Relaxed structures: LiI

Films of LiI with (10-10) faces were cut to different thicknesses. Each has the bulk's composition, and bare surfaces. The in-plane lattice was held at the bulk's, and all atoms relaxed.

The (10-10) surface of LiI (P63mc), 4.0 Å film, relaxed in PBE (GPAW):
4
Lattice="4.5736 0 0 0 7.4127 0 0 0 14.318" pbc="T T F"
I 2.287 4.788 6.272
Li 0 3.551 6.981
Li 2.287 7.258 7.337
I 0 1.082 8.046

The (10-10) surface of LiI (P63mc), 7.9 Å film, relaxed in PBE (GPAW):
8
Lattice="4.5736 0 0 0 7.4127 0 0 0 18.2721" pbc="T T F"
I 2.287 4.636 6.339
Li 2.287 7.162 7.141
Li 0 3.861 7.629
I 0 1.019 7.912
I 0 4.725 10.361
Li 0 0.155 10.643
Li 2.287 3.456 11.132
I 2.287 0.93 11.933

The (10-10) surface of LiI (P63mc), 11.9 Å film, relaxed in PBE (GPAW):
12
Lattice="4.5736 0 0 0 7.4127 0 0 0 22.2263" pbc="T T F"
I 2.287 4.579 6.357
Li 2.287 7.121 7.081
Li 0 3.83 7.679
I 0 0.974 7.867
I 0 4.712 10.392
Li 0 0.096 10.54
Li 2.287 3.802 11.687
I 2.287 1.005 11.835
I 2.287 4.68 14.359
Li 2.287 0.124 14.547
Li 0 3.415 15.145
I 0 0.872 15.869

The (10-10) surface of LiI (P63mc), 15.8 Å film, relaxed in PBE (GPAW):
16
Lattice="4.5736 0 0 0 7.4127 0 0 0 26.1804" pbc="T T F"
I 2.287 4.554 6.363
Li 2.287 7.1 7.07
Li 0 3.813 7.691
I 0 0.952 7.852
I 0 4.685 10.402
Li 0 0.062 10.515
Li 2.287 3.791 11.725
I 2.287 0.987 11.804
I 2.287 4.694 14.377
Li 2.287 0.085 14.455
Li 0 3.768 15.666
I 0 0.979 15.778
I 0 4.658 18.328
Li 0 0.107 18.49
Li 2.287 3.393 19.111
I 2.287 0.848 19.817
